Crystal record: Fe4Pt4Pd2MnNi5 (P2/m)

Fe4Pt4Pd2MnNi5 was built from Fe2Pt2PdNi3 (C2/m; itself made from Ni3Fe by substitution) by replacing 16.7% of the Ni by Mn in an ordered pattern.

Method
Structure relaxed by PBEsol in a DFT program. Also run on that structure: the hybrid HSE06. Relaxed separately: the machine-learned potential PET-OMat-S.

Computing times, on virtual CPUs of a shared AMD EPYC server
Method | k-points | One run
PBEsol | 6×6×4 | 4.7 min on 2 CPUs
r2SCAN | 6×6×4 | 1.8 min on 2 CPUs
HSE06 | 6×6×4 | 5 min on 16 CPUs
PET-OMat-S | n/a | under 1 s on 1 CPU
One run is the wall time to compute the 16-atom cell from scratch, at fixed geometry with those k-points, plus any analysis of its bands, orbitals and charges, which differs between methods.

The formation energy's elemental references include antiferromagnetic fcc Mn. HSE06 tends to make a metal's bands too wide and its moments too large, so a GGA is often nearer to measurement. The density of states is a broadened average over interpolated bands, and can be 20% or more from the value at the Fermi level itself. The spins were started parallel, and another order may lie lower.

Structure
The crystal is monoclinic, P2/m (No. 10), with a = 5.290 Å, b = 7.245 Å, c = 5.310 Å, β = 90.0°. Its sites are Fe 4o (0.742, 0.255, 0.243); Mn 1c (0, 0, 1/2); Ni 1e (1/2, 1/2, 0), 4o (0.250, 0.252, 0.249); Pd 1a (0, 0, 0), 1h (1/2, 1/2, 1/2); Pt 1d (1/2, 0, 0), 1f (0, 1/2, 1/2), 1g (1/2, 0, 1/2), 1b (0, 1/2, 0).

Properties
Formation energy (eV/atom): PBEsol gives −0.104, PET-OMat-S gives −0.146
Spin moment per atom (μB): PBEsol gives 1.34, HSE06 gives 1.59
Volume per atom (Å³): PBEsol gives 12.72, PET-OMat-S gives 13.23
Bulk modulus (GPa): PET-OMat-S gives 170
Density of states within 0.4 eV of E_F (states/eV per atom): PBEsol gives 0.92, HSE06 gives 0.20

It has no band gap in PBEsol, and the states at the Fermi level are mainly Fe d and Ni d. It has none in HSE06 either.

Stability
At 0 K, PBEsol finds no imaginary vibration at the zone centre. Its PBEsol energy of mixing from Fe2Pt2PdNi3 and Fe2Pt2PdMn3 in the C2/m structure is −12 meV/atom.